Relaxed structures: LaLu2ScO6

In LaLu2ScO6, every Sc atom was replaced by Al or Ti. Each began in the structure of LaLu2ScO6, and the atoms and the lattice relaxed within its symmetry.

LaLu2AlO6 (P3m1), held on the lattice of LaLu2ScO6, relaxed in PBE (VASP):
{"group": "P3m1", "cell": {"a": 3.637, "c": 11.635}, "sites": [["Al", "1a", 0, 0, 0.6322], ["La", "1b", "1/3", "2/3", 0.8825], ["Lu", "1a", 0, 0, 0.152], ["Lu", "1b", "1/3", "2/3", 0.4083], ["O", "1a", 0, 0, 0.3342], ["O", "1a", 0, 0, 0.7891], ["O", "1b", "1/3", "2/3", 0.1737], ["O", "1b", "1/3", "2/3", 0.6374], ["O", "1c", "2/3", "1/3", 0.4969], ["O", "1c", "2/3", "1/3", 0.9937]]}
